Relaxed structures: Si4C

Films of Si4C were cut with (110) or (101) faces. Each has the bulk's composition, and bare surfaces. The in-plane lattice was held at the bulk's, and all atoms relaxed.

Si4C (I41/amd), relaxed in r2SCAN+D3(BJ)-ATM (our DFT code):
{"group": "I4_1/amd", "origin": 2, "cell": {"a": 3.51, "c": 25.35}, "sites": [["C", "4a", 0, 0.25, 0.875], ["Si", "8e", 0, 0.25, 0.0857], ["Si", "8e", 0, 0.25, 0.2781]]}

Si4C (I41/amd), relaxed in LDA (CP2K):
{"group": "I4_1/amd", "origin": 2, "cell": {"a": 3.477, "c": 25.197}, "sites": [["C", "4a", 0, 0.25, 0.875], ["Si", "8e", 0, 0.25, 0.086], ["Si", "8e", 0, 0.25, 0.2782]]}

The (110) surface of Si4C (I41/amd), 9.9 Å film, relaxed in r2SCAN (our DFT code):
40
Lattice="12.9484 -0.0084 0 -0.9548 4.8885 0 0 0 21.6777" pbc="T T F"
Si 7.459 1.273 6.309
Si 4.535 3.607 6.309
C 5.997 2.44 7.046
Si 0.466 1.68 7.057
Si 11.528 3.2 7.057
Si 9.714 1.796 7.305
Si 2.279 3.084 7.305
C 0 0 7.919
Si 5.327 0.766 7.897
Si 6.666 4.115 7.897
Si 11.63 1.137 8.918
Si 3.566 1.923 8.879
Si 8.428 2.957 8.879
Si 0.364 3.743 8.918
C 6.474 -0.004 9.257
Si 2.429 0.456 10.177
C -0.477 2.444 10.196
Si 9.564 4.424 10.177
Si 7.205 1.445 10.287
Si 4.789 3.435 10.287
Si 0.73 1.449 11.391
Si 11.263 3.431 11.391
Si 8.903 0.452 11.5
C 5.997 2.44 11.482
Si 3.09 4.428 11.5
C 0 0 12.421
Si 5.155 1.141 12.759
Si 10.04 1.919 12.799
Si 1.954 2.961 12.799
Si 6.838 3.739 12.759
C 6.474 -0.004 13.759
Si 11.802 0.761 13.781
Si 0.192 4.119 13.781
Si 3.24 1.8 14.373
Si 8.753 3.08 14.373
Si 6.94 1.676 14.62
C -0.477 2.444 14.632
Si 5.054 3.204 14.62
Si 0.985 1.277 15.369
Si 11.009 3.603 15.369

The (110) surface of Si4C (I41/amd), 9.9 Å film, relaxed in PBEsol (our DFT code):
40
Lattice="12.9304 0.0003 0 -0.9502 4.865 0 0 0 21.6777" pbc="T T F"
Si 7.424 1.271 6.328
Si 4.556 3.595 6.328
Si 0.486 1.678 7.095
C 5.99 2.433 7.064
Si 11.494 3.187 7.095
Si 9.707 1.718 7.29
Si 2.273 3.148 7.29
Si 5.302 0.76 7.912
Si 6.679 4.105 7.912
C 0 0 7.956
Si 11.619 1.149 8.94
Si 3.542 1.948 8.866
Si 8.438 2.918 8.866
Si 0.361 3.716 8.94
C 6.465 0 9.26
Si 2.427 0.463 10.177
C -0.475 2.433 10.214
Si 9.553 4.402 10.177
Si 7.19 1.445 10.281
Si 4.791 3.421 10.281
Si 0.724 1.444 11.397
Si 11.256 3.421 11.397
Si 8.892 0.463 11.501
C 5.99 2.433 11.464
Si 3.088 4.402 11.501
C 0 0 12.418
Si 5.154 1.149 12.738
Si 6.826 3.716 12.738
Si 10.007 1.948 12.811
Si 1.973 2.918 12.811
C 6.465 0 13.722
Si 11.767 0.76 13.766
Si 0.213 4.105 13.766
Si 3.241 1.717 14.388
Si 8.739 3.148 14.388
Si 6.951 1.678 14.582
C -0.475 2.433 14.614
Si 5.029 3.187 14.582
Si 0.959 1.27 15.35
Si 11.021 3.595 15.35

The (110) surface of Si4C (I41/amd), 9.9 Å film, relaxed in r2SCAN+D3(BJ)-ATM (our DFT code):
40
Lattice="12.919 -0.0047 0 -0.9512 4.8702 0 0 0 21.6777" pbc="T T F"
Si 7.441 1.273 6.282
Si 4.527 3.592 6.282
C 5.984 2.433 7.045
Si 0.467 1.674 7.074
Si 11.501 3.191 7.074
Si 9.696 1.786 7.307
Si 2.272 3.079 7.307
C 0 0 7.937
Si 5.31 0.769 7.9
Si 6.657 4.097 7.9
Si 11.605 1.138 8.931
Si 3.552 1.92 8.882
Si 8.416 2.946 8.882
Si 0.363 3.728 8.931
C 6.459 -0.002 9.252
Si 2.423 0.456 10.182
C -0.476 2.435 10.206
Si 9.545 4.409 10.182
Si 7.188 1.441 10.282
Si 4.779 3.424 10.282
Si 0.729 1.444 11.396
Si 11.239 3.422 11.396
Si 8.883 0.454 11.496
C 5.984 2.433 11.472
Si 3.085 4.411 11.496
C 0 0 12.425
Si 5.146 1.14 12.746
Si 6.822 3.725 12.746
Si 10.012 1.918 12.795
Si 1.956 2.948 12.795
C 6.459 -0.002 13.741
Si 11.77 0.767 13.778
Si 0.198 4.099 13.778
Si 3.236 1.788 14.371
Si 8.731 3.077 14.371
Si 6.926 1.672 14.604
C -0.476 2.435 14.633
Si 5.042 3.194 14.604
Si 0.982 1.275 15.396
Si 10.986 3.59 15.396

The (110) surface of Si4C (I41/amd), 9.9 Å film, relaxed in LDA (CP2K):
40
Lattice="12.8366 0.0021 0 -0.9426 4.826 0 0 0 21.6777" pbc="T T F"
Si 7.38 1.25 6.351
Si 4.514 3.579 6.351
Si 0.48 1.662 7.106
C 5.947 2.414 7.092
Si 11.414 3.166 7.106
Si 9.632 1.728 7.32
Si 2.262 3.1 7.32
Si 5.263 0.762 7.935
Si 6.631 4.066 7.935
C 0 0 7.973
Si 3.519 1.926 8.89
Si 8.375 2.903 8.89
Si 11.53 1.132 8.954
Si 0.364 3.696 8.954
C 6.418 0.001 9.27
Si 2.409 0.461 10.187
C -0.471 2.413 10.212
Si 9.485 4.367 10.187
Si 7.139 1.434 10.287
Si 4.755 3.394 10.287
Si 0.721 1.433 11.391
Si 11.173 3.395 11.391
Si 8.828 0.462 11.491
C 5.947 2.414 11.466
Si 3.066 4.366 11.491
C 0 0 12.407
Si 5.112 1.131 12.724
Si 6.782 3.697 12.724
Si 9.937 1.927 12.787
Si 1.956 2.901 12.787
C 6.418 0.001 13.705
Si 11.682 0.763 13.742
Si 0.212 4.065 13.742
Si 3.213 1.727 14.358
Si 8.681 3.101 14.358
Si 6.898 1.663 14.572
C -0.471 2.413 14.586
Si 4.996 3.165 14.572
Si 0.961 1.249 15.326
Si 10.933 3.58 15.326

The (101) surface of Si4C (I41/amd), 10.4 Å film, relaxed in r2SCAN (our DFT code):
30
Lattice="3.522 0 0 -1.761 12.8281 0 0 0 22.8207" pbc="T T F"
Si 0 2.803 6.675
Si 0 7.702 6.894
C 1.761 6.993 7.038
Si 1.761 11.195 7.499
Si 0 9.805 7.811
Si 1.761 2.034 8.001
Si 0 4.275 8.529
Si 1.761 5.98 8.563
Si 1.761 12.609 9.356
C 1.761 0.808 9.451
Si 0 8.283 9.777
C 1.761 7.26 10.044
Si 0 3.388 10.657
Si 1.761 1.92 11.016
Si 1.761 11.358 11.341
Si 0 9.925 11.48
Si 1.761 6.535 11.805
Si 0 5.067 12.164
C 1.761 1.195 12.777
Si 0 0.172 13.044
C 1.761 7.647 13.37
Si 0 8.675 13.464
Si 1.761 2.475 14.258
Si 0 4.18 14.292
Si 1.761 6.421 14.82
Si 1.761 11.478 15.009
Si 0 10.089 15.321
C 1.761 1.462 15.783
Si 0 0.753 15.927
Si 0 5.652 16.145

The (101) surface of Si4C (I41/amd), 10.4 Å film, relaxed in PBEsol (our DFT code):
30
Lattice="3.5051 0 0 -1.7525 12.8111 0 0 0 22.8207" pbc="T T F"
Si 0 2.787 6.651
Si 0 7.711 6.91
C 1.753 6.995 7.035
Si 1.753 11.292 7.385
Si 0 9.813 7.847
Si 1.753 2.073 8.047
Si 0 4.246 8.518
Si 1.753 5.99 8.568
Si 1.753 12.595 9.347
C 1.753 0.805 9.461
Si 0 8.271 9.766
C 1.753 7.269 10.036
Si 0 3.377 10.658
Si 1.753 1.9 11.029
Si 1.753 11.357 11.332
Si 0 9.898 11.488
Si 1.753 6.544 11.792
Si 0 5.067 12.163
C 1.753 1.175 12.784
Si 0 0.172 13.055
C 1.753 7.639 13.359
Si 0 8.659 13.474
Si 1.753 2.454 14.253
Si 0 4.198 14.303
Si 1.753 6.371 14.774
Si 1.753 11.441 14.974
Si 0 9.963 15.436
C 1.753 1.449 15.786
Si 0 0.733 15.91
Si 0 5.656 16.169

The (101) surface of Si4C (I41/amd), 10.4 Å film, relaxed in r2SCAN+D3(BJ)-ATM (our DFT code):
30
Lattice="3.5088 0 0 -1.7544 12.7993 0 0 0 22.8207" pbc="T T F"
Si 0 2.799 6.682
Si 0 7.685 6.896
C 1.754 6.972 7.042
Si 1.754 11.179 7.497
Si 0 9.783 7.824
Si 1.754 2.037 8.015
Si 0 4.261 8.537
Si 1.754 5.966 8.571
Si 1.754 12.581 9.359
C 1.754 0.806 9.457
Si 0 8.268 9.782
C 1.754 7.249 10.044
Si 0 3.378 10.661
Si 1.754 1.912 11.02
Si 1.754 11.334 11.339
Si 0 9.902 11.482
Si 1.754 6.524 11.8
Si 0 5.058 12.159
C 1.754 1.187 12.776
Si 0 0.168 13.039
C 1.754 7.63 13.364
Si 0 8.654 13.462
Si 1.754 2.47 14.25
Si 0 4.175 14.284
Si 1.754 6.399 14.806
Si 1.754 11.452 14.997
Si 0 10.056 15.324
C 1.754 1.464 15.779
Si 0 0.751 15.925
Si 0 5.637 16.139

The (101) surface of Si4C (I41/amd), 10.4 Å film, relaxed in LDA (CP2K):
30
Lattice="3.477 0 0 -1.7385 12.7183 0 0 0 22.8207" pbc="T T F"
Si 0 2.781 6.705
Si 0 7.645 6.929
C 1.739 6.948 7.089
Si 1.739 11.146 7.493
Si 0 9.722 7.879
Si 1.739 2.028 8.044
Si 0 4.242 8.55
Si 1.739 5.929 8.598
Si 1.739 12.507 9.372
C 1.739 0.801 9.474
Si 0 8.206 9.798
C 1.739 7.203 10.056
Si 0 3.361 10.659
Si 1.739 1.902 11.023
Si 1.739 11.268 11.335
Si 0 9.833 11.486
Si 1.739 6.481 11.798
Si 0 5.021 12.162
C 1.739 1.179 12.764
Si 0 0.176 13.023
C 1.739 7.582 13.347
Si 0 8.594 13.449
Si 1.739 2.454 14.223
Si 0 4.141 14.271
Si 1.739 6.355 14.776
Si 1.739 11.379 14.942
Si 0 9.955 15.328
C 1.739 1.434 15.732
Si 0 0.738 15.892
Si 0 5.602 16.116
